Tetragonal ScY3Ag2 from first principles

ScY3Ag2 was derived from LaY3Ag2 (P4/mmm) by replacing La by Sc.

The geometry is from r2SCAN (our DFT code, 500 eV cutoff) under symmetry constraints. Values from PBEsol (our DFT code) follow a separate relaxation.

Computing times, on virtual CPUs of a shared AMD EPYC server
Method | k-points | One run
r2SCAN (our DFT code) | 11×11×3 | 40 s on 1 CPU
PBEsol (our DFT code) | 11×11×3 | 29 s on 1 CPU
rSCAN (VASP) | 11×11×3 | not given
HSE06 (our DFT code) | 9×9×3 | 46 s on 4 CPUs
HSEsol (our DFT code) | 9×9×3 | 46 s on 4 CPUs
One run is the wall time to compute the 6-atom cell from scratch, at fixed geometry with those k-points, plus any analysis of its bands, orbitals and charges, which differs between methods.

The plasma energy is the unscreened one, from the bands' slopes on the Fermi surface, which was sampled on a fine grid of its own, and not on the k-mesh. It is not the plasmon's energy, which is shifted by transitions between bands. Among metals that have been measured, Drude fits to optical data mostly come within 10% of such values for simple and noble metals. They are up to about 40% lower for transition metals and their compounds, and lower still for strongly correlated ones. The mean over directions is a root mean square, and can be far from the value in any one direction: here the values in the basal plane and along c differ by a factor of up to 1.9. The resistivity is only the part that phonons cause in a perfect, ordered crystal, by the Boltzmann equation with harmonic phonons and no thermal expansion. In tests, half of 74 compounds measured 1.1 to 2 times r2SCAN's value, or 1.2 to 2.1 times PBEsol's, in part from their defects. A quarter measured more, carbides often several times as much, and a few about a third less than was computed. The mean over directions is the inverse of the mean conductivity, and is near a polycrystal's value.

The crystal is tetragonal, P4/mmm (No. 123), with a = 3.600 Å, c = 11.847 Å. Its sites are Y 1d (1/2, 1/2, 1/2), 2h (1/2, 1/2, 0.1908); Ag 2g (0, 0, 0.3438); Sc 1a (0, 0, 0).

Method | Formation energy (eV/atom) | Volume per atom (Å³) | Resistivity from phonons at 300 K (mean over directions), in μΩ cm | Drude plasma energy (mean over directions), in eV
r2SCAN | −0.196 | 25.59 | 54.8 | 3.19
PBEsol | −0.202 | 24.50 | 48.8 | 3.16

It has no band gap in r2SCAN, and the states at the Fermi level are mainly Y d and Sc d. It has none in HSE06 or HSEsol either.

At 0 K, r2SCAN finds no imaginary vibration in a supercell of 192 atoms, though the machine-learned potential MACE-MPA-0 finds a vibration that is very soft or unstable.